Relaxed structures: TaAlB

In TaAlB, a fraction x of the Al atoms was replaced by Ga. Every composition used one cell of 12 atoms with 4 of these sites, and the atoms and the lattice relaxed.

TaAlB (started in Cmcm), relaxed in SG4 (VASP):
{"group": "P2_1/m", "cell": {"a": 3.304, "b": 3.088, "c": 7.463, "beta": 102.79}, "sites": [["Al", "2e", 0.2992, 0.75, 0.5984], ["B", "2e", 0.4688, 0.75, 0.9376], ["Ta", "2e", 0.0887, 0.75, 0.1774]]}

TaAlB (Cmcm), relaxed in LDA (GPAW):
{"group": "Cmcm", "cell": {"a": 3.276, "b": 14.447, "c": 3.067}, "sites": [["Al", "4c", 0, 0.2994, 0.25], ["B", "4c", 0, 0.469, 0.25], ["Ta", "4c", 0, 0.0887, 0.25]]}

Ta4Al3GaB4 (Cm), relaxed in PBEsol (our DFT code) (doubtful: it relaxed to a cell whose proportions differ from the given one's by over 8%):
{"group": "Cm", "cell": {"a": 6.626, "b": 6.168, "c": 7.44, "beta": 102.85}, "sites": [["Al", "2a", 0.2751, 0.5, 0.5983], ["Al", "4b", 0.4756, 0.2494, 0.4028], ["B", "2a", 0.359, 0.5, 0.9366], ["B", "2a", 0.3605, 0, 0.9413], ["B", "4b", 0.3905, 0.2502, 0.062], ["Ga", "2a", 0.2732, 0, 0.5953], ["Ta", "2a", 0.1682, 0, 0.176], ["Ta", "2a", 0.1704, 0.5, 0.1786], ["Ta", "4b", 0.0806, 0.2502, 0.8222]]}

Ta4Al3GaB4 (Cm), relaxed in SG4 (VASP):
{"group": "Cm", "cell": {"a": 6.631, "b": 6.172, "c": 7.441, "beta": 102.86}, "sites": [["Al", "2a", 0.275, 0.5, 0.5981], ["Al", "4b", 0.4757, 0.2495, 0.403], ["B", "2a", 0.359, 0.5, 0.9364], ["B", "2a", 0.3604, 0, 0.941], ["B", "4b", 0.3906, 0.2502, 0.0622], ["Ga", "2a", 0.2732, 0, 0.5951], ["Ta", "2a", 0.1683, 0, 0.1761], ["Ta", "2a", 0.1704, 0.5, 0.1787], ["Ta", "4b", 0.0806, 0.2502, 0.8221]]}

Ta2AlGaB2 (Pm), relaxed in r2SCAN (our DFT code):
{"group": "Pm", "cell": {"a": 3.348, "b": 3.081, "c": 7.428, "beta": 102.97}, "sites": [["Al", "1b", 0.2975, 0.5, 0.5947], ["B", "1a", 0.5296, 0, 0.0594], ["B", "1b", 0.4693, 0.5, 0.9386], ["Ga", "1a", 0.7031, 0, 0.4061], ["Ta", "1a", 0.9113, 0, 0.822], ["Ta", "1b", 0.0892, 0.5, 0.1793]]}

Ta2AlGaB2 (Pm), relaxed in PBEsol (our DFT code) (doubtful: it relaxed to a cell whose proportions differ from the given one's by over 8%):
{"group": "Pm", "cell": {"a": 3.326, "b": 3.079, "c": 7.417, "beta": 102.91}, "sites": [["Al", "1b", 0.298, 0.5, 0.5957], ["B", "1a", 0.5299, 0, 0.0599], ["B", "1b", 0.4691, 0.5, 0.9382], ["Ga", "1a", 0.7024, 0, 0.4047], ["Ta", "1a", 0.9117, 0, 0.8227], ["Ta", "1b", 0.0889, 0.5, 0.1787]]}

Ta2AlGaB2 (Pm), relaxed in SG4 (VASP):
{"group": "Pm", "cell": {"a": 3.327, "b": 3.081, "c": 7.422, "beta": 102.9}, "sites": [["Al", "1b", 0.298, 0.5, 0.5956], ["B", "1a", 0.53, 0, 0.0601], ["B", "1b", 0.469, 0.5, 0.9381], ["Ga", "1a", 0.7025, 0, 0.4049], ["Ta", "1a", 0.9117, 0, 0.8226], ["Ta", "1b", 0.0889, 0.5, 0.1787]]}

Ta2AlGaB2 (Pm), relaxed in LDA (GPAW):
{"group": "Pm", "cell": {"a": 3.298, "b": 3.058, "c": 7.386, "beta": 102.88}, "sites": [["Al", "1b", 0.2987, 0.5, 0.5972], ["B", "1a", 0.5294, 0, 0.0588], ["B", "1b", 0.4694, 0.5, 0.9388], ["Ga", "1a", 0.7021, 0, 0.4042], ["Ta", "1a", 0.9116, 0, 0.8229], ["Ta", "1b", 0.0889, 0.5, 0.1782]]}

Ta2AlGaB2 (Pm), relaxed in HSE06 (our DFT code):
{"group": "Pm", "cell": {"a": 3.351, "b": 3.076, "c": 7.439, "beta": 102.96}, "sites": [["Al", "1b", 0.2978, 0.5, 0.5953], ["B", "1a", 0.5291, 0, 0.0585], ["B", "1b", 0.47, 0.5, 0.9399], ["Ga", "1a", 0.7028, 0, 0.4053], ["Ta", "1a", 0.9115, 0, 0.8223], ["Ta", "1b", 0.0889, 0.5, 0.1787]]}

Ta4AlGa3B4 (Cm), relaxed in PBEsol (our DFT code) (doubtful: it relaxed to a cell whose proportions differ from the given one's by over 8%):
{"group": "Cm", "cell": {"a": 6.669, "b": 6.155, "c": 7.416, "beta": 102.94}, "sites": [["Al", "2a", 0.2257, 0.5, 0.4053], ["B", "2a", 0.1391, 0, 0.0575], ["B", "2a", 0.1408, 0.5, 0.0628], ["B", "4b", 0.1102, 0.2504, 0.9407], ["Ga", "2a", 0.2268, 0, 0.4047], ["Ga", "4b", 0.0238, 0.2493, 0.595], ["Ta", "2a", 0.3292, 0.5, 0.8199], ["Ta", "2a", 0.3319, 0, 0.823], ["Ta", "4b", 0.4192, 0.2503, 0.1776]]}

Ta4AlGa3B4 (Cm), relaxed in SG4 (VASP):
{"group": "Cm", "cell": {"a": 6.671, "b": 6.159, "c": 7.421, "beta": 102.93}, "sites": [["Al", "2a", 0.2257, 0.5, 0.4053], ["B", "2a", 0.1392, 0, 0.0578], ["B", "2a", 0.1409, 0.5, 0.0629], ["B", "4b", 0.1101, 0.2504, 0.9405], ["Ga", "2a", 0.2268, 0, 0.4047], ["Ga", "4b", 0.0238, 0.2493, 0.595], ["Ta", "2a", 0.3293, 0.5, 0.82], ["Ta", "2a", 0.3319, 0, 0.823], ["Ta", "4b", 0.4192, 0.2503, 0.1776]]}

TaGaB (P21/m), relaxed in r2SCAN (our DFT code):
{"group": "P2_1/m", "cell": {"a": 3.363, "b": 3.079, "c": 7.438, "beta": 103.01}, "sites": [["B", "2e", 0.4712, 0.75, 0.9422], ["Ga", "2e", 0.2971, 0.75, 0.5942], ["Ta", "2e", 0.089, 0.75, 0.1786]]}

TaGaB (P21/m), relaxed in PBEsol (our DFT code) (doubtful: it relaxed to a cell whose proportions differ from the given one's by over 8%):
{"group": "P2_1/m", "cell": {"a": 3.341, "b": 3.075, "c": 7.418, "beta": 102.96}, "sites": [["B", "2e", 0.4708, 0.75, 0.9414], ["Ga", "2e", 0.2974, 0.75, 0.5948], ["Ta", "2e", 0.0888, 0.75, 0.1782]]}

TaGaB (P21/m), relaxed in SG4 (VASP):
{"group": "P2_1/m", "cell": {"a": 3.342, "b": 3.077, "c": 7.425, "beta": 102.95}, "sites": [["B", "2e", 0.4707, 0.75, 0.9412], ["Ga", "2e", 0.2975, 0.75, 0.5949], ["Ta", "2e", 0.0887, 0.75, 0.1781]]}

TaGaB (P21/m), relaxed in LDA (GPAW):
{"group": "P2_1/m", "cell": {"a": 3.311, "b": 3.055, "c": 7.396, "beta": 102.92}, "sites": [["B", "2e", 0.4712, 0.75, 0.9424], ["Ga", "2e", 0.2979, 0.75, 0.5959], ["Ta", "2e", 0.0886, 0.75, 0.1777]]}

TaGaB (P21/m), relaxed in HSE06 (our DFT code):
{"group": "P2_1/m", "cell": {"a": 3.361, "b": 3.077, "c": 7.461, "beta": 102.95}, "sites": [["B", "2e", 0.4716, 0.75, 0.943], ["Ga", "2e", 0.2975, 0.75, 0.595], ["Ta", "2e", 0.0886, 0.75, 0.1779]]}
